Relaxed structures: La4PTe3

In La4PTe3, a fraction x of the P atoms was replaced by Sb. Every composition used one cell of 16 atoms with 2 of these sites, and the atoms and the lattice relaxed.

La4PTe3 (C2/m), relaxed in PBEsol:
{"group": "C2/m", "cell": {"a": 7.602, "b": 4.378, "c": 15.131, "beta": 99.73}, "sites": [["La", "4i", 0.1243, 0, 0.3725], ["La", "4i", 0.1318, 0.5, 0.896], ["P", "2a", 0, 0, 0], ["Te", "2d", 0, 0.5, 0.5], ["Te", "4i", 0.2471, 0.5, 0.2409]]}

La4PTe3 (C2/m), relaxed in r2SCAN:
{"group": "C2/m", "cell": {"a": 7.726, "b": 4.451, "c": 15.358, "beta": 99.72}, "sites": [["La", "4i", 0.1246, 0, 0.3732], ["La", "4i", 0.132, 0.5, 0.8966], ["P", "2a", 0, 0, 0], ["Te", "2d", 0, 0.5, 0.5], ["Te", "4i", 0.2473, 0.5, 0.2416]]}

La8SbPTe6 (C2/m), relaxed in r2SCAN:
{"group": "C2/m", "cell": {"a": 30.182, "b": 4.525, "c": 7.892, "beta": 94.79}, "sites": [["La", "4i", 0.0542, 0, 0.6682], ["La", "4i", 0.0568, 0.5, 0.2044], ["La", "4i", 0.1872, 0, 0.0579], ["La", "4i", 0.1881, 0.5, 0.5668], ["P", "2d", 0, 0.5, 0.5], ["Sb", "2a", 0, 0, 0], ["Te", "4i", 0.1213, 0.5, 0.8736], ["Te", "4i", 0.125, 0, 0.3755], ["Te", "4i", 0.249, 0.5, 0.2492]]}

La4SbTe3 (C2/m), relaxed in PBEsol:
{"group": "C2/m", "cell": {"a": 7.869, "b": 4.527, "c": 15.011, "beta": 100.18}, "sites": [["La", "4i", 0.1258, 0.5, 0.8777], ["La", "4i", 0.1258, 0, 0.3768], ["Sb", "2a", 0, 0, 0], ["Te", "2d", 0, 0.5, 0.5], ["Te", "4i", 0.2498, 0, 0.7494]]}

La4SbTe3 (C2/m), relaxed in r2SCAN:
{"group": "C2/m", "cell": {"a": 7.99, "b": 4.599, "c": 15.276, "beta": 100.14}, "sites": [["La", "4i", 0.1261, 0, 0.3775], ["La", "4i", 0.1262, 0.5, 0.8789], ["Sb", "2a", 0, 0, 0], ["Te", "2d", 0, 0.5, 0.5], ["Te", "4i", 0.2497, 0, 0.7491]]}
